Relaxed structures: TlS

In TlS, a fraction x of the Tl atoms was replaced by In. Every composition used one cell of 8 atoms with 4 of these sites, and the atoms and the lattice relaxed.

TlS (I4/mcm), relaxed in optB86b-vdW (VASP):
{"group": "I4/mcm", "cell": {"a": 7.767, "c": 6.892}, "sites": [["S", "8h", 0.1767, 0.3233, 0], ["Tl", "4a", 0, 0, 0.25], ["Tl", "4b", 0, 0.5, 0.25]]}

TlS (I4/mcm), relaxed in vdW-DF (SIESTA):
{"group": "I4/mcm", "cell": {"a": 8.2, "c": 7.195}, "sites": [["S", "8h", 0.1708, 0.3292, 0], ["Tl", "4a", 0, 0, 0.25], ["Tl", "4b", 0, 0.5, 0.25]]}

Tl3InS4 (I422), unstable to distortion according to a learned potential, relaxed in PBEsol (our DFT code):
{"group": "I422", "cell": {"a": 7.674, "c": 6.778}, "sites": [["In", "2b", 0, 0, 0.5], ["S", "8j", 0.1777, 0.3223, 0.75], ["Tl", "2a", 0, 0, 0], ["Tl", "4c", 0, 0.5, 0]]}

Tl3InS4 (I422), unstable to distortion according to a learned potential, relaxed in optB86b-vdW (VASP):
{"group": "I422", "cell": {"a": 7.738, "c": 6.863}, "sites": [["In", "2b", 0, 0, 0.5], ["S", "8j", 0.1781, 0.3219, 0.75], ["Tl", "2a", 0, 0, 0], ["Tl", "4c", 0, 0.5, 0]]}

Tl3InS4 (I422), unstable to distortion according to a learned potential, relaxed in vdW-DF (SIESTA):
{"group": "I422", "cell": {"a": 8.18, "c": 7.168}, "sites": [["In", "2b", 0, 0, 0.5], ["S", "8j", 0.1717, 0.3283, 0.75], ["Tl", "2a", 0, 0, 0], ["Tl", "4c", 0, 0.5, 0]]}

TlInS2 (I222), unstable to distortion according to a learned potential, relaxed in PBEsol (our DFT code):
{"group": "I222", "cell": {"a": 6.688, "b": 7.681, "c": 7.702}, "sites": [["In", "2b", 0, 0.5, 0.5], ["In", "2c", 0, 0, 0.5], ["S", "8k", 0.2413, 0.1755, 0.6735], ["Tl", "2a", 0, 0, 0], ["Tl", "2d", 0, 0.5, 0]]}

TlInS2 (I222), unstable to distortion according to a learned potential, relaxed in optB86b-vdW (VASP):
{"group": "I222", "cell": {"a": 6.769, "b": 7.748, "c": 7.766}, "sites": [["In", "2b", 0, 0.5, 0.5], ["In", "2c", 0, 0, 0.5], ["S", "8k", 0.2405, 0.1753, 0.6736], ["Tl", "2a", 0, 0, 0], ["Tl", "2d", 0, 0.5, 0]]}

TlInS2 (I222), unstable to distortion according to a learned potential, relaxed in vdW-DF (SIESTA):
{"group": "I222", "cell": {"a": 7.053, "b": 8.168, "c": 8.206}, "sites": [["In", "2b", 0, 0.5, 0.5], ["In", "2c", 0, 0, 0.5], ["S", "8k", 0.2387, 0.1689, 0.6669], ["Tl", "2a", 0, 0, 0], ["Tl", "2d", 0, 0.5, 0]]}

TlIn3S4 (I-42m), unstable to distortion according to a learned potential, relaxed in PBEsol (our DFT code):
{"group": "I-42m", "cell": {"a": 7.662, "c": 6.647}, "sites": [["In", "2b", 0, 0, 0.5], ["In", "4c", 0, 0.5, 0], ["S", "8i", 0.176, 0.176, 0.7409], ["Tl", "2a", 0, 0, 0]]}

TlIn3S4 (I-42m), unstable to distortion according to a learned potential, relaxed in optB86b-vdW (VASP):
{"group": "I-42m", "cell": {"a": 7.735, "c": 6.73}, "sites": [["In", "2b", 0, 0, 0.5], ["In", "4c", 0, 0.5, 0], ["S", "8i", 0.1757, 0.1757, 0.74], ["Tl", "2a", 0, 0, 0]]}

TlIn3S4 (I-42m), unstable to distortion according to a learned potential, relaxed in vdW-DF (SIESTA):
{"group": "I-42m", "cell": {"a": 8.173, "c": 7.016}, "sites": [["In", "2b", 0, 0, 0.5], ["In", "4c", 0, 0.5, 0], ["S", "8i", 0.1687, 0.1687, 0.7384], ["Tl", "2a", 0, 0, 0]]}

InS (I4/mcm), unstable to distortion according to a learned potential, relaxed in optB86b-vdW (VASP):
{"group": "I4/mcm", "cell": {"a": 7.761, "c": 6.624}, "sites": [["In", "4a", 0, 0, 0.25], ["In", "4b", 0, 0.5, 0.25], ["S", "8h", 0.172, 0.328, 0]]}

InS (I4/mcm), unstable to distortion according to a learned potential, relaxed in vdW-DF (SIESTA):
{"group": "I4/mcm", "cell": {"a": 8.19, "c": 6.881}, "sites": [["In", "4a", 0, 0, 0.25], ["In", "4b", 0, 0.5, 0.25], ["S", "8h", 0.165, 0.335, 0]]}
